SmNi2SiC (Cmcm)

The starting structure is that of DyFe2SiC (Cmcm), with Dy replaced by Sm, and Fe replaced by Ni.

VASP relaxed the atoms and the lattice in PBE, with PBE PAW potentials (C, Si, Ni_pv, Sm_3), a 520 eV cutoff, Gaussian smearing of 0.1 eV and 8×8×4 k-points along the computed cell's own vectors. The spins are collinear and spin–orbit coupling is left out, so no moment has an orbital part. An atom's moment is the part within a sphere round it, so the atoms' moments needn't add up to the cell's.

Computing times, on virtual CPUs of a shared Intel Xeon server
Method | k-points | Work | Runs | Total CPU time
PBE (VASP) | 8×8×4 | 1 cell of 10 atoms, relaxed | 5 | 2.6 h
A total includes any relaxation, mostly from another method's geometry, and further runs for band edges, spin states, other properties or references, whose cells and meshes can differ.

The 4f electrons of Sm are frozen in the core, as in Sm³⁺, so no computed moment includes theirs. By Hund's rules the free ion has 0.71 μB, from spin and orbit together, and a crystal's field can lower that. The PBE formation energy is against the pure elements, each relaxed by the same method, and has no fitted corrections. In a test on known compounds, such values lay typically 0.05 eV per atom from measured enthalpies, and over 0.18 in one case of ten. It doesn't show whether the crystal is stable against other compounds.

Net spin moment of the 10-atom cell, without the 4f electrons of Sm: PBE gives 0.00 μB
Formation energy: PBE gives −0.441 eV/atom
Volume: PBE gives 13.78 Å³ per atom

In PBE the state given has no atom with a moment of 0.1 μB or more, and no gap or one of under 0.1 eV. Its spins started with sizes of 1.5 μB on Ni. The crystal was first relaxed from a start with parallel spins, and two other patterns of signs were then tried at that geometry. Both ended with much the same moments as the first. An order that wasn't tried may lie lower. The relaxation kept the symmetry of the atoms and their starting spins. Any distortions of under 0.02 Å were then averaged out.

The crystal is orthorhombic, Cmcm (No. 63), with a = 3.765 Å, b = 10.828 Å, c = 6.763 Å. These and the sites are of the conventional cell, and the computed one has 10 atoms.

Element | Site | Position | Spin moment in PBE, without the 4f electrons of Sm (μB)
C | 4b | 0, 1/2, 0 | 0.00
Si | 4c | 0, 0.2306, 1/4 | 0.00
Ni | 8f | 0, 0.6657, 0.0593 | 0.00
Sm | 4c | 0, 0.0452, 3/4 | 0.00